Relaxed structures: CdSnSbBi

Biaxial strain was applied to CdSnSbBi in the (0001) plane. Positive strain is tensile. Indices refer to the conventional cell of the ordered crystal (R3m). The atoms and the rest of the lattice relaxed, so that the only stress is the imposed one.

CdSnSbBi (R3m), -0.75% biaxial strain in the (0001) plane, relaxed in PBEsol (VASP):
{"group": "R3m", "cell": {"a": 4.657, "c": 22.582}, "sites": [["Bi", "3a", 0, 0, 0.1202], ["Cd", "3a", 0, 0, 0.9871], ["Sb", "3a", 0, 0, 0.6334], ["Sn", "3a", 0, 0, 0.5093]]}

CdSnSbBi (R3m), +0.75% biaxial strain in the (0001) plane, relaxed in PBEsol (VASP):
{"group": "R3m", "cell": {"a": 4.727, "c": 22.282}, "sites": [["Bi", "3a", 0, 0, 0.8794], ["Cd", "3a", 0, 0, 0.0146], ["Sb", "3a", 0, 0, 0.3649], ["Sn", "3a", 0, 0, 0.4911]]}

CdSnSbBi (R3m), +1.5% biaxial strain in the (0001) plane, relaxed in PBEsol (VASP):
{"group": "R3m", "cell": {"a": 4.762, "c": 22.14}, "sites": [["Bi", "3a", 0, 0, 0.8792], ["Cd", "3a", 0, 0, 0.0153], ["Sb", "3a", 0, 0, 0.3642], ["Sn", "3a", 0, 0, 0.4913]]}

CdSnSbBi (R3m), +1.5% biaxial strain in the (0001) plane, other dimensions held, relaxed in PBEsol (VASP):
{"group": "R3m", "cell": {"a": 4.762, "c": 22.431}, "sites": [["Bi", "3a", 0, 0, 0.8791], ["Cd", "3a", 0, 0, 0.0144], ["Sb", "3a", 0, 0, 0.3654], ["Sn", "3a", 0, 0, 0.4911]]}
